Crystal record: CaPd4In2 (P42/mnm)

The starting structure is a calculated one from the Alexandria database (agm003457093).

Method
The geometry is from r2SCAN (our DFT code, 500 eV cutoff) under symmetry constraints. Single-point runs followed with the hybrid HSE06 (our DFT code). Values from PBEsol (our DFT code) and the machine-learned potential PET-OMAD-S follow a separate relaxation.

Computing times, on virtual CPUs of a shared AMD EPYC server
Method | k-points | One run
r2SCAN (our DFT code) | 4×4×8 | 2 min on 1 CPU
r2SCAN (VASP) | 4×4×8 | not given
PBEsol (our DFT code) | 4×4×8 | 64 s on 1 CPU
TASK (VASP) | 4×4×8 | not given
r2SCAN+rVV10 (our DFT code) | 4×4×8 | 51 s on 1 CPU
HSE06 (our DFT code) | 4×4×8 | 72 s on 8 CPUs
PET-OMAD-S | n/a | under 1 s on 1 CPU
One run is the wall time to compute the 14-atom cell from scratch, at fixed geometry with those k-points, plus any analysis of its bands, orbitals and charges, which differs between methods.

HSE06 tends to make a metal's bands too wide and its moments too large, so a GGA is often nearer to measurement. The density of states is a broadened average over interpolated bands, and can be 20% or more from the value at the Fermi level itself.

Properties
Formation energy (eV/atom): r2SCAN gives −0.574, PBEsol gives −0.524, PET-OMAD-S gives −0.519
Volume per atom (Å³): r2SCAN gives 19.35, PBEsol gives 18.87, PET-OMAD-S gives 18.87
Bulk modulus (GPa): PET-OMAD-S gives 109
Density of states within 0.4 eV of E_F (states/eV per atom): r2SCAN gives 0.44, HSE06 gives 0.38, PBEsol gives 0.47
Highest phonon at Γ (cm⁻¹): PBEsol gives 217, PET-OMAD-S gives 215

It has no band gap in r2SCAN. It has none in HSE06 either.

Stability
At 0 K, PBEsol finds almost no stiffness against one strain.

Structure
The crystal is tetragonal (P42/mnm). Its primitive cell in POSCAR format:
CaPd4In2
1.0
7.9253 0 0
0 7.9253 0
0 0 4.3122
Ca Pd In
2 8 4
Direct
0 0 0
0.5 0.5 0.5
0.1478 0.5938 0
0.8522 0.4062 0
0.9062 0.6478 0.5
0.0938 0.3522 0.5
0.6478 0.9062 0.5
0.3522 0.0938 0.5
0.4062 0.8522 0
0.5938 0.1478 0
0.2816 0.2816 0
0.7184 0.7184 0
0.2184 0.7816 0.5
0.7816 0.2184 0.5